Crystal record: TaNbW5Mo (R3m)

The starting structure is that of TaW3 (Fm-3m), with 1/2 of the Ta replaced by Mo and 1/6 of the W replaced by Nb in one ordered arrangement.

VASP relaxed the cell in r2SCAN, with PBE PAW potentials (Nb_sv, Mo_sv, Ta_pv, W_sv), a 450 eV cutoff, Gaussian smearing of 0.1 eV. A copy was also relaxed with the machine-learned potential SevenNet-l3i5.

Computing times, on virtual CPUs of a shared Intel Xeon server
Method | k-points | One run
r2SCAN (VASP) | 9×9×9 | not given
r2SCAN (GPAW) | 9×9×9 | 15 min on 8 CPUs
r2SCAN+rVV10 (VASP) | 9×9×9 | not given
SevenNet-l3i5 | n/a | under 1 s on 1 CPU
One run is the wall time to compute the 8-atom cell from scratch, at fixed geometry with those k-points, plus any analysis of its bands, orbitals and charges, which differs between methods.

The density of states is a broadened average over interpolated bands, and can be 20% or more from the value at the Fermi level itself.

Trigonal, R3m (No. 160, hexagonal axes), with a = 4.525 Å, c = 22.137 Å
Nb 3a (0, 0, 0.7499)
Mo 3a (0, 0, 0.5004)
Ta 3a (0, 0, 0.9997)
W 3a (0, 0, 0.3753), 3a (0, 0, 0.1272), 3a (0, 0, 0.8747), 3a (0, 0, 0.6227), 3a (0, 0, 0.2501)

Formation energy (eV/atom): r2SCAN gives −0.069, SevenNet-l3i5 gives −0.095
Volume per atom (Å³): r2SCAN gives 16.36, SevenNet-l3i5 gives 16.52
Bulk modulus (GPa): SevenNet-l3i5 gives 271
Density of states at E_F (states/eV per atom): r2SCAN gives 0.36

It has no band gap in r2SCAN. With 12×12×12 k-points in place of 9×9×9, r2SCAN gives a density of states at E_F of 0.39 states/eV per atom.

At 0 K, SevenNet-l3i5 finds no imaginary vibration in a supercell of 64 atoms.